Relaxed structures: FePtPdNi

In FePtPdNi, every Pd atom was replaced by Li, Mn, Co or Au. Each began in the structure of FePtPdNi, and the atoms and the lattice relaxed within its symmetry.

FePtAuNi (Pmmm), held on the lattice of FePtPdNi, spin-polarized, relaxed in PBE (VASP):
{"group": "Pmmm", "cell": {"a": 3.668, "b": 3.845, "c": 3.871}, "sites": [["Au", "1d", 0.5, 0, 0.5], ["Fe", "1a", 0, 0, 0], ["Ni", "1g", 0, 0.5, 0.5], ["Pt", "1f", 0.5, 0.5, 0]]}
